Relaxed structures: Al5PAs4

Films of Al5PAs4 with (100) faces were cut to different thicknesses. Each has the bulk's composition, and bare surfaces. Indices refer to the conventional cell of the ordered crystal (I-4). On the cubic axes of the simpler crystal in which P and As aren't told apart, (100) is of the type {310}. The in-plane lattice was held at the bulk's, and all atoms relaxed.

The (100) surface of Al5PAs4 (I-4), 4.5 Å film, relaxed in PBEsol (VASP):
10
Lattice="8.9134 0 0 0 5.6382 0 0 0 16.6007" pbc="T T F"
As 3.135 1.786 6.506
As 6.235 4.184 6.988
Al 2.182 0.029 7.813
Al 1.562 2.665 8.123
P 0 0.863 8.3
Al 4.457 2.951 8.3
Al 7.352 2.665 8.478
Al 6.731 0.029 8.788
As 2.679 4.184 9.613
As 5.778 1.786 10.095

The (100) surface of Al5PAs4 (I-4), 8.9 Å film, relaxed in PBEsol (VASP):
20
Lattice="8.9134 0 0 0 5.6382 0 0 0 21.0606" pbc="T T F"
As 4.183 1.076 6.56
As 5.747 4.734 7.212
Al 2.354 0.336 7.932
P 0.166 1.286 8.109
Al 7.421 3.011 8.129
Al 4.677 2.738 8.324
Al 7.092 0.153 9.016
As 2.704 3.948 9.221
Al 0.865 2.531 10.009
As 5.393 1.33 10.411
As 7.977 4.149 10.65
Al 3.591 5.35 11.052
As 1.753 1.129 11.839
Al 6.278 2.972 12.045
Al 8.693 5.557 12.736
Al 5.949 0.192 12.932
P 4.29 4.105 12.952
Al 2.103 3.155 13.129
As 7.624 1.915 13.848
As 0.273 3.895 14.5

The (100) surface of Al5PAs4 (I-4), 13.4 Å film, relaxed in PBEsol (VASP):
30
Lattice="8.9134 0 0 0 5.6382 0 0 0 25.5206" pbc="T T F"
As 4.041 1.15 6.438
As 5.769 4.749 7.121
Al 7.293 2.806 7.563
Al 2.265 0.396 7.828
Al 4.493 2.816 8.191
P 0.084 1.282 8.273
Al 7.088 5.598 9.102
As 2.634 4.09 9.222
As 5.364 1.447 10.097
Al 0.805 2.689 10.068
As 7.974 4.181 10.938
Al 3.618 5.55 10.982
As 1.802 1.343 11.856
Al 6.189 2.816 11.929
P 4.457 4.213 12.76
Al 0 5.58 12.76
Al 2.725 2.816 13.592
As 7.112 1.343 13.664
Al 5.295 5.55 14.538
As 0.939 4.181 14.582
As 3.549 1.447 15.423
Al 8.108 2.689 15.453
As 6.279 4.09 16.299
Al 1.825 5.598 16.419
P 8.83 1.282 17.247
Al 4.42 2.816 17.33
Al 6.649 0.396 17.693
Al 1.62 2.806 17.958
As 3.145 4.749 18.399
As 4.873 1.15 19.082

The (100) surface of Al5PAs4 (I-4), 17.8 Å film, relaxed in PBEsol (VASP):
40
Lattice="8.9134 0 0 0 5.6382 0 0 0 29.9805" pbc="T T F"
As 4.042 1.161 6.439
As 5.762 4.757 7.111
Al 7.289 2.81 7.554
Al 2.265 0.411 7.831
Al 4.496 2.825 8.196
P 0.091 1.302 8.289
Al 7.084 5.612 9.086
As 2.637 4.104 9.222
As 5.364 1.449 10.101
Al 0.815 2.708 10.084
As 7.962 4.196 10.92
Al 3.617 5.553 10.992
As 1.821 1.364 11.876
Al 6.187 2.824 11.926
Al 8.91 5.601 12.726
P 4.449 4.205 12.77
Al 2.716 2.828 13.646
As 7.127 1.368 13.663
As 0.88 4.197 14.539
Al 5.325 5.565 14.506
As 3.577 1.378 15.442
Al 8.045 2.745 15.474
Al 1.741 0.009 16.334
As 6.243 4.187 16.318
P 0.007 1.386 17.211
Al 4.46 2.782 17.255
Al 7.183 0.005 18.054
As 2.636 4.183 18.105
Al 0.839 2.734 18.989
As 5.408 1.377 19.061
As 8.006 4.268 19.88
Al 3.642 5.527 19.896
As 1.82 1.285 20.758
Al 6.286 2.793 20.895
P 4.366 4.121 21.692
Al 8.874 0.006 21.785
Al 2.192 3.23 22.149
Al 6.081 5.629 22.427
As 7.608 1.938 22.87
As 0.414 3.98 23.542
